Ti2RuPtGa2 (P-6m2)

Ti2RuPtGa2 was derived from Ti2RhPtGa2 (P-6m2) by replacing Rh by Ru.

Method
Our DFT code relaxed the cell in r2SCAN, with our DFT code's soft PAW datasets, plane waves to 500 eV, Gaussian smearing of 0.1 eV. A copy was also relaxed with PBEsol (our DFT code).

Computing times, on virtual CPUs of a shared AMD EPYC server
Method | k-points | One run
r2SCAN (our DFT code) | 10×10×7 | 52 s on 1 CPU
PBEsol (our DFT code) | 10×10×7 | 31 s on 1 CPU
OFR2 (VASP) | 10×10×7 | not given
r2SCAN+SOC (our DFT code) | 10×10×7 | 1.8 min on 1 CPU
HSE06 (our DFT code) | 8×8×6 | 65 s on 4 CPUs
PBEsol+DMFT (w2dynamics) | 14×14×10 | not given
One run is the wall time to compute the 6-atom cell from scratch, at fixed geometry with those k-points, plus any analysis of its bands, orbitals and charges, which differs between methods. DMFT's k-points and times are for primitive cells, which can have fewer atoms, and one run covers its bands and all the iterations of its loop.

The plasma energy is the unscreened one, from the bands' slopes on the Fermi surface, which was sampled on a fine grid of its own, and not on the k-mesh. It is not the plasmon's energy, which is shifted by transitions between bands. Among metals that have been measured, Drude fits to optical data mostly come within 10% of such values for simple and noble metals. They are up to about 40% lower for transition metals and their compounds, and lower still for strongly correlated ones. The mean over directions is a root mean square. Spin-orbit coupling can matter with Pt: in tests on metals with 5d elements, it lowered the plasma energy by 5% typically and 17% at most. The resistivity is only the part that phonons cause in a perfect, ordered crystal, by the Boltzmann equation with harmonic phonons and no thermal expansion. In tests, half of 74 compounds measured 1.1 to 2 times r2SCAN's value, or 1.2 to 2.1 times PBEsol's, in part from their defects. A quarter measured more, carbides often several times as much, and a few about a third less than was computed. Spin-orbit coupling is left out, and can matter with Pt: in tests with Ta, W, Re, Ir and Pt, leaving it out put the resistivity 4 to 36% low. The mean over directions is the inverse of the mean conductivity, and is near a polycrystal's value.

Properties
Property | r2SCAN | PBEsol
Formation energy (eV/atom) | −0.717 | −0.687
Volume per atom (Å³) | 14.84 | 14.57
Resistivity from phonons at 300 K (mean over directions), in μΩ cm | 32.3 | 29.1
Drude plasma energy (mean over directions), in eV | 4.52 | 4.54

It has no band gap in r2SCAN. It has none in HSE06 either. Dynamical mean-field theory (PBEsol+DMFT in w2dynamics; U = 4.7 eV and J = 0.62 eV on Ru d; U = 3.7 eV and J = 0.57 eV on Ti d) describes the paramagnet at 600 K. Such results depend on U and J. The paramagnet is a Fermi liquid. It has a mass enhancement of 1.2 and no large unscreened d moment.

Stability
At 0 K, r2SCAN finds no imaginary vibration in a supercell of 192 atoms, though the machine-learned potential SevenNet-l3i5 finds it unstable against strain.

Structure
The crystal is hexagonal (P-6m2). Its primitive cell in extended XYZ format, in Å:
6
Lattice="4.3765 0 0 -2.1883 3.7902 0 0 0 5.368" pbc="T T T"
Ti 0 0 1.28
Ti 0 0 4.088
Ga 0 2.527 2.684
Ga 2.188 1.263 0
Ru 0 2.527 0
Pt 2.188 1.263 2.684